Relaxed structures: HfSn2SiO8

Biaxial strain was applied to HfSn2SiO8 in the (001) plane. Positive strain is tensile. Indices refer to the conventional cell of the ordered crystal (Pmmm). The atoms and the rest of the lattice relaxed, so that the only stress is the imposed one.

HfSn2SiO8 (Pmmm), unstable to distortion according to a learned potential, relaxed in r2SCAN (VASP):
{"group": "Pmmm", "cell": {"a": 3.084, "b": 6.564, "c": 6.643}, "sites": [["Hf", "1a", 0, 0, 0], ["O", "2m", 0, 0.3052, 0], ["O", "2n", 0, 0.2181, 0.5], ["O", "2s", 0.5, 0, 0.1984], ["O", "2t", 0.5, 0.5, 0.3249], ["Si", "1g", 0, 0.5, 0.5], ["Sn", "1d", 0.5, 0, 0.5], ["Sn", "1f", 0.5, 0.5, 0]]}

HfSn2SiO8 (Pmmm), -2% biaxial strain in the (001) plane, relaxed in r2SCAN (VASP):
{"group": "Pmmm", "cell": {"a": 3.023, "b": 6.433, "c": 6.689}, "sites": [["Hf", "1a", 0, 0, 0], ["O", "2m", 0, 0.3052, 0], ["O", "2n", 0, 0.2188, 0.5], ["O", "2s", 0.5, 0, 0.2001], ["O", "2t", 0.5, 0.5, 0.325], ["Si", "1g", 0, 0.5, 0.5], ["Sn", "1d", 0.5, 0, 0.5], ["Sn", "1f", 0.5, 0.5, 0]]}

HfSn2SiO8 (Pmmm), -2% biaxial strain in the (001) plane, relaxed in PBEsol (VASP):
{"group": "Pmmm", "cell": {"a": 3.024, "b": 6.448, "c": 6.697}, "sites": [["Hf", "1a", 0, 0, 0], ["O", "2m", 0, 0.305, 0], ["O", "2n", 0, 0.2184, 0.5], ["O", "2s", 0.5, 0, 0.1994], ["O", "2t", 0.5, 0.5, 0.3254], ["Si", "1g", 0, 0.5, 0.5], ["Sn", "1d", 0.5, 0, 0.5], ["Sn", "1f", 0.5, 0.5, 0]]}

HfSn2SiO8 (Pmmm), -1% biaxial strain in the (001) plane, relaxed in r2SCAN (VASP):
{"group": "Pmmm", "cell": {"a": 3.053, "b": 6.499, "c": 6.666}, "sites": [["Hf", "1a", 0, 0, 0], ["O", "2m", 0, 0.3052, 0], ["O", "2n", 0, 0.2184, 0.5], ["O", "2s", 0.5, 0, 0.1993], ["O", "2t", 0.5, 0.5, 0.3249], ["Si", "1g", 0, 0.5, 0.5], ["Sn", "1d", 0.5, 0, 0.5], ["Sn", "1f", 0.5, 0.5, 0]]}

HfSn2SiO8 (Pmmm), -1% biaxial strain in the (001) plane, relaxed in PBEsol (VASP):
{"group": "Pmmm", "cell": {"a": 3.055, "b": 6.513, "c": 6.673}, "sites": [["Hf", "1a", 0, 0, 0], ["O", "2m", 0, 0.3049, 0], ["O", "2n", 0, 0.2181, 0.5], ["O", "2s", 0.5, 0, 0.1985], ["O", "2t", 0.5, 0.5, 0.3254], ["Si", "1g", 0, 0.5, 0.5], ["Sn", "1d", 0.5, 0, 0.5], ["Sn", "1f", 0.5, 0.5, 0]]}

HfSn2SiO8 (Pmmm), +1% biaxial strain in the (001) plane, relaxed in r2SCAN (VASP):
{"group": "Pmmm", "cell": {"a": 3.115, "b": 6.621, "c": 6.63}, "sites": [["Hf", "1a", 0, 0, 0], ["O", "2o", 0.5, 0.1977, 0], ["O", "2p", 0.5, 0.3248, 0.5], ["O", "2q", 0, 0, 0.3052], ["O", "2r", 0, 0.5, 0.2177], ["Si", "1g", 0, 0.5, 0.5], ["Sn", "1d", 0.5, 0, 0.5], ["Sn", "1f", 0.5, 0.5, 0]]}

HfSn2SiO8 (Pmmm), +1% biaxial strain in the (001) plane, relaxed in PBEsol (VASP):
{"group": "Pmmm", "cell": {"a": 3.117, "b": 6.628, "c": 6.645}, "sites": [["Hf", "1a", 0, 0, 0], ["O", "2o", 0.5, 0.1969, 0], ["O", "2p", 0.5, 0.3253, 0.5], ["O", "2q", 0, 0, 0.3048], ["O", "2r", 0, 0.5, 0.2175], ["Si", "1g", 0, 0.5, 0.5], ["Sn", "1d", 0.5, 0, 0.5], ["Sn", "1f", 0.5, 0.5, 0]]}

HfSn2SiO8 (Pmmm), +2% biaxial strain in the (001) plane, relaxed in r2SCAN (VASP):
{"group": "Pmmm", "cell": {"a": 3.146, "b": 6.6, "c": 6.696}, "sites": [["Hf", "1a", 0, 0, 0], ["O", "2o", 0.5, 0.1969, 0], ["O", "2p", 0.5, 0.3247, 0.5], ["O", "2q", 0, 0, 0.3051], ["O", "2r", 0, 0.5, 0.2174], ["Si", "1g", 0, 0.5, 0.5], ["Sn", "1d", 0.5, 0, 0.5], ["Sn", "1f", 0.5, 0.5, 0]]}

HfSn2SiO8 (Pmmm), +2% biaxial strain in the (001) plane, relaxed in PBEsol (VASP):
{"group": "Pmmm", "cell": {"a": 3.147, "b": 6.607, "c": 6.711}, "sites": [["Hf", "1a", 0, 0, 0], ["O", "2o", 0.5, 0.196, 0], ["O", "2p", 0.5, 0.3252, 0.5], ["O", "2q", 0, 0, 0.3047], ["O", "2r", 0, 0.5, 0.2171], ["Si", "1g", 0, 0.5, 0.5], ["Sn", "1d", 0.5, 0, 0.5], ["Sn", "1f", 0.5, 0.5, 0]]}

HfSn2SiO8 (Pmmm), +2% biaxial strain in the (001) plane, other dimensions held, relaxed in r2SCAN (VASP):
{"group": "Pmmm", "cell": {"a": 3.146, "b": 6.643, "c": 6.696}, "sites": [["Hf", "1a", 0, 0, 0], ["O", "2o", 0.5, 0.1968, 0], ["O", "2p", 0.5, 0.325, 0.5], ["O", "2q", 0, 0, 0.3053], ["O", "2r", 0, 0.5, 0.2171], ["Si", "1g", 0, 0.5, 0.5], ["Sn", "1d", 0.5, 0, 0.5], ["Sn", "1f", 0.5, 0.5, 0]]}

HfSn2SiO8 (Pmmm), +2% biaxial strain in the (001) plane, other dimensions held, relaxed in PBEsol (VASP):
{"group": "Pmmm", "cell": {"a": 3.147, "b": 6.651, "c": 6.711}, "sites": [["Hf", "1a", 0, 0, 0], ["O", "2o", 0.5, 0.196, 0], ["O", "2p", 0.5, 0.3256, 0.5], ["O", "2q", 0, 0, 0.3049], ["O", "2r", 0, 0.5, 0.2168], ["Si", "1g", 0, 0.5, 0.5], ["Sn", "1d", 0.5, 0, 0.5], ["Sn", "1f", 0.5, 0.5, 0]]}
